Relaxed structures: Fe3O4

In Fe3O4 at 5 GPa, every O atom was replaced by S or Se. Each began in the structure of Fe3O4, and the atoms and the lattice relaxed at 5 GPa within its symmetry.

Fe3O4 (Fd-3m), at 5 GPa, spin-polarized, relaxed in PBEsol (our DFT code):
{"group": "Fd-3m", "origin": 2, "cell": {"a": 7.992}, "sites": [["Fe", "8b", 0.125, 0.125, 0.625], ["Fe", "16c", 0, 0, 0], ["O", "32e", 0.0113, 0.0113, 0.2387]]}

Fe3O4 (Fd-3m), at 5 GPa, spin-polarized, relaxed in SOGGA11 (VASP):
{"group": "Fd-3m", "origin": 2, "cell": {"a": 8.08}, "sites": [["Fe", "8b", 0.125, 0.125, 0.625], ["Fe", "16c", 0, 0, 0], ["O", "32e", 0.0116, 0.0116, 0.2384]]}

Fe3O4 (Fd-3m), at 5 GPa, spin-polarized, relaxed in LDA (VASP):
{"group": "Fd-3m", "origin": 2, "cell": {"a": 7.934}, "sites": [["Fe", "8b", 0.125, 0.125, 0.625], ["Fe", "16c", 0, 0, 0], ["O", "32e", 0.0109, 0.0109, 0.2391]]}

Fe3S4 (Fd-3m), at 5 GPa, spin-polarized, relaxed in PBEsol (our DFT code) (doubtful):
{"group": "Fd-3m", "origin": 2, "cell": {"a": 9.13}, "sites": [["Fe", "8b", 0.125, 0.125, 0.625], ["Fe", "16c", 0, 0, 0], ["S", "32e", 0.0048, 0.0048, 0.2452]]}

Fe3S4 (Fd-3m), at 5 GPa, spin-polarized, relaxed in r2SCAN (our DFT code) (doubtful):
{"group": "Fd-3m", "origin": 2, "cell": {"a": 9.453}, "sites": [["Fe", "8b", 0.125, 0.125, 0.625], ["Fe", "16c", 0, 0, 0], ["S", "32e", 0.0097, 0.0097, 0.2403]]}

Fe3Se4 (Fd-3m), at 5 GPa, spin-polarized, relaxed in PBEsol (our DFT code) (doubtful):
{"group": "Fd-3m", "origin": 2, "cell": {"a": 9.688}, "sites": [["Fe", "8b", 0.125, 0.125, 0.625], ["Fe", "16c", 0, 0, 0], ["Se", "32e", 0.0055, 0.0055, 0.2445]]}

Fe3Se4 (Fd-3m), at 5 GPa, spin-polarized, relaxed in SOGGA11 (VASP) (doubtful):
{"group": "Fd-3m", "origin": 2, "cell": {"a": 9.802}, "sites": [["Fe", "8b", 0.125, 0.125, 0.625], ["Fe", "16c", 0, 0, 0], ["Se", "32e", 0.0051, 0.0051, 0.2449]]}

Fe3Se4 (Fd-3m), at 5 GPa, spin-polarized, relaxed in LDA (VASP) (doubtful):
{"group": "Fd-3m", "origin": 2, "cell": {"a": 9.572}, "sites": [["Fe", "8b", 0.125, 0.125, 0.625], ["Fe", "16c", 0, 0, 0], ["Se", "32e", 0.0059, 0.0059, 0.2441]]}

Fe3Se4 (Fd-3m), at 5 GPa, spin-polarized, relaxed in r2SCAN (our DFT code) (doubtful):
{"group": "Fd-3m", "origin": 2, "cell": {"a": 10.07}, "sites": [["Fe", "8b", 0.125, 0.125, 0.625], ["Fe", "16c", 0, 0, 0], ["Se", "32e", 0.008, 0.008, 0.242]]}
